Ti2NbRuAl8 (Amm2)

This crystal was derived from Ti2TaRuAl8 (Amm2; itself made from TiAl2 by substitution) by replacing Ta by Nb.

How was it computed?
We optimised the atoms and lattice with plane-wave PBE in VASP, keeping the symmetry. For comparison we relaxed it with the machine-learned potential PET-OMat-S and revTPSS (VASP).

Computing times, on virtual CPUs of a shared server
Method | k-points | One run
PBE (VASP) | 5×9×9 | 6.1 min on 2 CPUs
revTPSS (VASP) | 5×9×9 | 10 min on 16 CPUs
PET-OMat-S | n/a | under 1 s on 1 CPU
One run is the wall time to compute the 12-atom cell from scratch, at fixed geometry with those k-points, plus any analysis of its bands, orbitals and charges, which differs between methods.

The density of states is a broadened average over interpolated bands, and can be 20% or more from the value at the Fermi level itself.

Where are the atoms?
data_Ti2NbRuAl8
_symmetry_space_group_name_H-M 'Amm2'
_symmetry_Int_Tables_number 38
_cell_length_a 7.77
_cell_length_b 3.985
_cell_length_c 12.168
_cell_angle_alpha 90
_cell_angle_beta 90
_cell_angle_gamma 90
loop_
_atom_site_label
_atom_site_fract_x
_atom_site_fract_y
_atom_site_fract_z
Al1 0 0 0.5016
Al2 0.2483 0 0.0029
Al3 0.2632 0 0.6757
Al4 0.2544 0 0.3235
Al5 0.5 0 0.507
Ti1 0 0 0.841
Ti2 0 0 0.1569
Ru1 0.5 0 0.137
Nb1 0.5 0 0.8522

What does the calculation predict?
Property | Method and value
Formation energy (eV/atom) | PBE gives −0.398, PET-OMat-S gives −0.404
Volume per atom (Å³) | PBE gives 15.70, PET-OMat-S gives 15.69, revTPSS gives 15.35
Bulk modulus (GPa) | PET-OMat-S gives 115
Density of states within 0.4 eV of E_F (states/eV per atom) | PBE gives 0.51, revTPSS gives 0.49

It has no band gap in PBE, and the states at the Fermi level are mainly Ti d, Ru d and Nb d.

What is known of its stability?
At 0 K, PET-OMat-S finds no imaginary vibration in a supercell of 48 atoms.